Relaxed structures: WAsI

Hydrostatic pressure was applied to WAsI. The atoms and the lattice relaxed at each pressure.

WAsI (P-6m2), unstable to distortion according to a learned potential, relaxed in PBE+D3(BJ) (VASP):
{"group": "P-6m2", "cell": {"a": 3.353, "c": 12.728}, "sites": [["As", "2h", "1/3", "2/3", 0.1307], ["I", "2g", 0, 0, 0.3414], ["W", "1a", 0, 0, 0], ["W", "1d", "1/3", "2/3", 0.5]]}

WAsI (P-6m2), at 1 GPa, relaxed in PBE+D3(BJ) (VASP):
{"group": "P-6m2", "cell": {"a": 3.34, "c": 12.673}, "sites": [["As", "2h", "1/3", "2/3", 0.1314], ["I", "2g", 0, 0, 0.3408], ["W", "1a", 0, 0, 0], ["W", "1d", "1/3", "2/3", 0.5]]}

WAsI (P-6m2), at 2 GPa, relaxed in PBE+D3(BJ) (VASP):
{"group": "P-6m2", "cell": {"a": 3.327, "c": 12.626}, "sites": [["As", "2h", "1/3", "2/3", 0.1321], ["I", "2g", 0, 0, 0.3402], ["W", "1a", 0, 0, 0], ["W", "1d", "1/3", "2/3", 0.5]]}

WAsI (P-6m2), at 4 GPa, relaxed in PBE+D3(BJ) (VASP):
{"group": "P-6m2", "cell": {"a": 3.304, "c": 12.545}, "sites": [["As", "2h", "1/3", "2/3", 0.1334], ["I", "2g", 0, 0, 0.3393], ["W", "1a", 0, 0, 0], ["W", "1d", "1/3", "2/3", 0.5]]}
